Relaxed structures: Ti3VSi8

In Ti3VSi8, one Ti atom in 6 (site 2 of 2) was replaced by Hf or Ta. All runs used one cell of 24 atoms, in which the atoms and the lattice relaxed.

Ti3VSi8 (C222), relaxed in PBEsol (GPAW):
{"group": "C222", "cell": {"a": 8.116, "b": 8.45, "c": 4.722}, "sites": [["Si", "4e", 0.1621, 0, 0], ["Si", "4f", 0.1671, 0.5, 0.5], ["Si", "8l", 0.0866, 0.2469, 0.7476], ["Ti", "2b", 0, 0.5, 0], ["Ti", "4k", 0.25, 0.25, 0.2495], ["V", "2d", 0, 0, 0.5]]}

Hf substituting for Ti (site 2 of 2) in Ti3VSi8 (C222), 1 in 6, relaxed in PBEsol (GPAW):
{"group": "I222", "cell": {"a": 8.169, "b": 8.5, "c": 9.51}, "sites": [["Hf", "2b", 0, 0.5, 0.5], ["Si", "4e", 0.1576, 0, 0], ["Si", "4f", 0.1618, 0, 0.5], ["Si", "8k", 0.0857, 0.2471, 0.8741], ["Si", "8k", 0.0898, 0.2418, 0.3703], ["Si", "8k", 0.1695, 0.4994, 0.2461], ["Ti", "2d", 0, 0.5, 0], ["Ti", "8k", 0.2483, 0.2512, 0.6241], ["V", "4i", 0, 0, 0.2487]]}

Ta substituting for Ti (site 2 of 2) in Ti3VSi8 (C222), 1 in 6, relaxed in PBEsol (GPAW):
{"group": "I222", "cell": {"a": 8.13, "b": 8.473, "c": 9.45}, "sites": [["Si", "4e", 0.1603, 0, 0], ["Si", "4f", 0.1612, 0, 0.5], ["Si", "8k", 0.0866, 0.2473, 0.8738], ["Si", "8k", 0.0907, 0.245, 0.3713], ["Si", "8k", 0.1667, 0.4999, 0.2482], ["Ta", "2b", 0, 0.5, 0.5], ["Ti", "2d", 0, 0.5, 0], ["Ti", "8k", 0.2494, 0.2504, 0.6238], ["V", "4i", 0, 0, 0.2494]]}
